Relaxed structures: Y2CS

One point defect at a time was put into Y2CS: C vacancy; C-on-S antisite; S interstitial. The perfect cell has 28 atoms. Its lattice was held, and the atoms relaxed.

Y2CS (R-3m), relaxed in r2SCAN+D3(BJ)-ATM+SOC:
{"group": "R-3m", "cell": {"a": 3.71, "c": 18.998}, "sites": [["C", "3a", 0, 0, 0], ["S", "3b", 0, 0, 0.5], ["Y", "6c", 0, 0, 0.2629]]}

A neutral C vacancy in Y2CS (R-3m), 28-atom cell, relaxed in r2SCAN:
{"group": "R-3", "cell": {"a": 9.843, "c": 19.067}, "sites": [["C", "18f", 0.0506, 0.2414, 0.6667], ["S", "3b", 0, 0, 0.5], ["S", "18f", 0.0484, 0.2355, 0.1656], ["Y", "6c", 0, 0, 0.2632], ["Y", "18f", 0.045, 0.2375, 0.4045], ["Y", "18f", 0.0511, 0.2531, 0.9272]]}

A neutral C vacancy in Y2CS (R-3m), 28-atom cell, relaxed in PBEsol:
{"group": "R-3", "cell": {"a": 9.73, "c": 18.806}, "sites": [["C", "18f", 0.0506, 0.2413, 0.6666], ["S", "3b", 0, 0, 0.5], ["S", "18f", 0.0481, 0.2355, 0.1656], ["Y", "6c", 0, 0, 0.2626], ["Y", "18f", 0.0453, 0.2374, 0.4051], ["Y", "18f", 0.0511, 0.2524, 0.9269]]}

A neutral C vacancy in Y2CS (R-3m), 28-atom cell, relaxed in r2SCAN+D3(BJ)-ATM+SOC:
{"group": "R-3", "cell": {"a": 9.815, "c": 18.998}, "sites": [["C", "18f", 0.0506, 0.8092, 0.6666], ["S", "3b", 0, 0, 0.5], ["S", "18f", 0.0483, 0.8128, 0.1656], ["Y", "6c", 0, 0, 0.2631], ["Y", "18f", 0.0451, 0.8077, 0.4046], ["Y", "18f", 0.0511, 0.7983, 0.9272]]}

A neutral C-on-S antisite in Y2CS (R-3m), 28-atom cell, relaxed in r2SCAN:
{"group": "R-3", "cell": {"a": 9.843, "c": 19.067}, "sites": [["C", "3a", 0, 0, 0], ["C", "3b", 0, 0, 0.5], ["C", "18f", 0.0473, 0.2378, 0.6661], ["S", "18f", 0.047, 0.2366, 0.1666], ["Y", "6c", 0, 0, 0.2637], ["Y", "18f", 0.0465, 0.2286, 0.4097], ["Y", "18f", 0.0487, 0.2396, 0.9301]]}

A neutral C-on-S antisite in Y2CS (R-3m), 28-atom cell, relaxed in PBEsol:
{"group": "R-3", "cell": {"a": 9.73, "c": 18.806}, "sites": [["C", "3a", 0, 0, 0], ["C", "3b", 0, 0, 0.5], ["C", "18f", 0.0465, 0.2379, 0.6666], ["S", "18f", 0.0473, 0.2369, 0.1666], ["Y", "6c", 0, 0, 0.2626], ["Y", "18f", 0.0462, 0.229, 0.4098], ["Y", "18f", 0.0489, 0.2395, 0.9292]]}

A neutral C-on-S antisite in Y2CS (R-3m), 28-atom cell, relaxed in r2SCAN+D3(BJ)-ATM+SOC:
{"group": "R-3", "cell": {"a": 9.815, "c": 18.998}, "sites": [["C", "3a", 0, 0, 0], ["C", "3b", 0, 0, 0.5], ["C", "18f", 0.047, 0.8091, 0.1662], ["S", "18f", 0.047, 0.8104, 0.6666], ["Y", "6c", 0, 0, 0.2365], ["Y", "18f", 0.0465, 0.8178, 0.9097], ["Y", "18f", 0.0487, 0.8092, 0.43]]}

A neutral S interstitial in Y2CS (R-3m), 28-atom cell, relaxed in r2SCAN:
{"group": "R3", "cell": {"a": 9.843, "c": 19.067}, "sites": [["C", "3a", 0, 0, 0.0855], ["C", "9b", 0.0491, 0.2358, 0.816], ["C", "9b", 0.1401, 0.7081, 0.1483], ["S", "3a", 0, 0, 0.1759], ["S", "3a", 0, 0, 0.6478], ["S", "9b", 0.05, 0.2382, 0.3147], ["S", "9b", 0.1459, 0.7268, 0.647], ["Y", "3a", 0, 0, 0.4108], ["Y", "3a", 0, 0, 0.8853], ["Y", "9b", 0.0417, 0.2354, 0.5516], ["Y", "9b", 0.0513, 0.2484, 0.0753], ["Y", "9b", 0.1201, 0.7199, 0.8893], ["Y", "9b", 0.1449, 0.7154, 0.4106]]}

A neutral S interstitial in Y2CS (R-3m), 28-atom cell, relaxed in PBEsol:
{"group": "R3", "cell": {"a": 9.73, "c": 18.806}, "sites": [["C", "3a", 0, 0, 0.0803], ["C", "9b", 0.049, 0.2358, 0.8163], ["C", "9b", 0.1401, 0.708, 0.1486], ["S", "3a", 0, 0, 0.1717], ["S", "3a", 0, 0, 0.6483], ["S", "9b", 0.0505, 0.2372, 0.3142], ["S", "9b", 0.146, 0.7269, 0.6476], ["Y", "3a", 0, 0, 0.4108], ["Y", "3a", 0, 0, 0.8865], ["Y", "9b", 0.0423, 0.2354, 0.5527], ["Y", "9b", 0.0521, 0.2507, 0.0753], ["Y", "9b", 0.1217, 0.7199, 0.8902], ["Y", "9b", 0.1449, 0.7153, 0.4104]]}

A neutral S interstitial in Y2CS (R-3m), 28-atom cell, relaxed in r2SCAN+D3(BJ)-ATM+SOC:
{"group": "R3", "cell": {"a": 9.815, "c": 18.998}, "sites": [["C", "3a", 0, 0, 0.7723], ["C", "9b", 0.0414, 0.8067, 0.3755], ["C", "9b", 0.1466, 0.4309, 0.7077], ["S", "3a", 0, 0, 0.2093], ["S", "3a", 0, 0, 0.6818], ["S", "9b", 0.0603, 0.8126, 0.8767], ["S", "9b", 0.1454, 0.4286, 0.2092], ["Y", "3a", 0, 0, 0.4464], ["Y", "3a", 0, 0, 0.9716], ["Y", "9b", 0.0487, 0.8116, 0.1133], ["Y", "9b", 0.0533, 0.787, 0.6344], ["Y", "9b", 0.1362, 0.418, 0.4485], ["Y", "9b", 0.1396, 0.4312, 0.9721]]}
